NbVO4 (Cmcm)

NbVO4 was derived from VO2 (Cmcm) by replacing 50% of the V by Nb in an ordered pattern.

Method
We optimised the atoms and lattice with plane-wave r2SCAN in VASP, keeping the symmetry. We then ran PBEsol+SOC (VASP) on the result. For comparison we relaxed it with PBEsol (GPAW).

Computing times, on virtual CPUs of a shared Intel Xeon server
Method | k-points | One run
r2SCAN (VASP) | 7×7×6 | not given
r2SCAN (GPAW) | 7×7×6 | 24 min on 8 CPUs
PBEsol (GPAW) | 7×7×6 | 3.9 min on 8 CPUs
PBEsol+SOC (VASP) | 7×7×6 | not given
r2SCAN-L (VASP) | 7×7×6 | not given
TPSS (VASP) | 7×7×6 | not given
HSE06 (VASP) | 4×4×3 | not given
One run is the wall time to compute the 12-atom cell from scratch, at fixed geometry with those k-points, plus any analysis of its bands, orbitals and charges, which differs between methods.

r2SCAN often misses the gap of magnetic compounds like this one. The density of states is a broadened average over interpolated bands, and can be 20% or more from the value at the Fermi level itself. The spins were started parallel, and another order may lie lower.

Structure
data_NbVO4
_symmetry_space_group_name_H-M 'Cmcm'
_symmetry_Int_Tables_number 63
_cell_length_a 5.739
_cell_length_b 8.693
_cell_length_c 6.215
_cell_angle_alpha 90
_cell_angle_beta 90
_cell_angle_gamma 90
loop_
_atom_site_label
_atom_site_fract_x
_atom_site_fract_y
_atom_site_fract_z
O1 0 0.2241 0.5204
O2 0.23 0.0192 0.25
V1 0 0 0
Nb1 0 0.6488 0.25

Properties
Property | Method and value
Formation energy (eV/atom) | r2SCAN gives −2.717, PBEsol gives −2.423
Spin moment per atom (μB) | r2SCAN gives 0.33, PBEsol gives 0.33, PBEsol+SOC gives 0.33
Volume per atom (Å³) | r2SCAN gives 12.92, PBEsol gives 12.56
Density of states within 0.4 eV of E_F (states/eV per atom) | r2SCAN gives 0.39, PBEsol gives 0.45, PBEsol+SOC gives 0.48

It has no band gap in r2SCAN, and the states at the Fermi level are mainly V d. In GPAW, r2SCAN gives a density of states within 0.4 eV of E_F of 0.24 states/eV per atom. The machine-learned potential SevenNet-0 disagrees on the volume per atom, giving 13.86 Å³. PBEsol+DMFT in the program w2dynamics has no result, as its self-consistent loop didn't settle.

Experiment
A sample of this composition has been made, with a cell that fits P42/mnm (Ding et al., 2023).

Stability
At 0 K, the machine-learned potential SevenNet-0 finds no imaginary vibration in a supercell of 48 atoms.